Relaxed structures: Nb2WMo

Films of Nb2WMo with (110) faces were cut to different thicknesses. Each has the bulk's composition, and bare surfaces. The in-plane lattice was held at the bulk's, and all atoms relaxed.

The (110) surface of Nb2WMo (F-43m), 4.5 Å film, relaxed in r2SCAN (VASP):
8
Lattice="6.4411 0 0 0 4.5546 0 0 0 15.259" pbc="T T F"
Nb 4.923 0 6.417
Nb 3.133 2.277 6.428
Mo 1.518 0 6.711
W 0.087 2.277 6.736
W 3.308 0 8.523
Mo 4.739 2.277 8.548
Nb 6.354 0 8.831
Nb 1.702 2.277 8.842

The (110) surface of Nb2WMo (F-43m), 4.5 Å film, relaxed in PBEsol (GPAW):
8
Lattice="6.3893 0 0 0 4.5179 0 0 0 15.259" pbc="T T F"
Nb 4.881 0 6.437
Nb 3.111 2.259 6.446
Mo 1.506 0 6.714
W 0.085 2.259 6.734
W 3.28 0 8.525
Mo 4.701 2.259 8.545
Nb 6.306 0 8.813
Nb 1.687 2.259 8.822

The (110) surface of Nb2WMo (F-43m), 6.8 Å film, relaxed in r2SCAN (VASP):
12
Lattice="6.4411 0 0 0 4.5546 0 0 0 17.5179" pbc="T T F"
Nb 4.854 0 6.438
Nb 3.196 2.277 6.464
Mo 1.588 0 6.579
W 0.016 2.277 6.598
W 3.239 0 8.759
Nb 6.429 0 8.759
Nb 1.624 2.277 8.759
Mo 4.826 2.277 8.759
Mo 1.588 0 10.938
W 0.016 2.277 10.919
Nb 4.854 0 11.08
Nb 3.196 2.277 11.054

The (110) surface of Nb2WMo (F-43m), 6.8 Å film, relaxed in PBEsol (GPAW):
12
Lattice="6.3893 0 0 0 4.5179 0 0 0 17.5179" pbc="T T F"
Nb 4.815 0 6.465
Nb 3.172 2.259 6.489
Mo 1.575 0 6.597
W 0.017 2.259 6.613
W 3.213 0 8.759
Nb 6.374 0 8.759
Nb 1.611 2.259 8.759
Mo 4.785 2.259 8.759
Mo 1.575 0 10.921
W 0.017 2.259 10.905
Nb 3.172 2.259 11.029
Nb 4.815 0 11.053

The (110) surface of Nb2WMo (F-43m), 9.0 Å film, relaxed in r2SCAN (VASP):
16
Lattice="6.4411 0 0 0 4.5546 0 0 0 19.7769" pbc="T T F"
Nb 4.855 0 6.431
Nb 3.194 2.277 6.466
Mo 1.589 0 6.589
W 0.01 2.277 6.62
W 3.23 0 8.7
Mo 4.83 2.277 8.712
Nb 6.44 0 8.761
Nb 1.617 2.277 8.763
Nb 4.837 0 11.014
Nb 3.219 2.277 11.016
Mo 1.61 0 11.065
W 0.01 2.277 11.077
W 3.231 0 13.157
Mo 4.809 2.277 13.188
Nb 6.414 0 13.311
Nb 1.634 2.277 13.346

The (110) surface of Nb2WMo (F-43m), 9.0 Å film, relaxed in PBEsol (GPAW):
16
Lattice="6.3893 0 0 0 4.5179 0 0 0 19.7769" pbc="T T F"
Nb 4.816 0 6.472
Nb 3.172 2.259 6.503
Mo 1.576 0 6.615
W 0.011 2.259 6.642
W 3.204 0 8.715
Mo 4.79 2.259 8.726
Nb 6.386 0 8.77
Nb 1.603 2.259 8.771
Nb 4.797 0 11.005
Nb 3.191 2.259 11.007
Mo 1.595 0 11.051
W 0.009 2.259 11.062
W 3.206 0 13.135
Mo 4.771 2.259 13.162
Nb 6.366 0 13.274
Nb 1.621 2.259 13.305
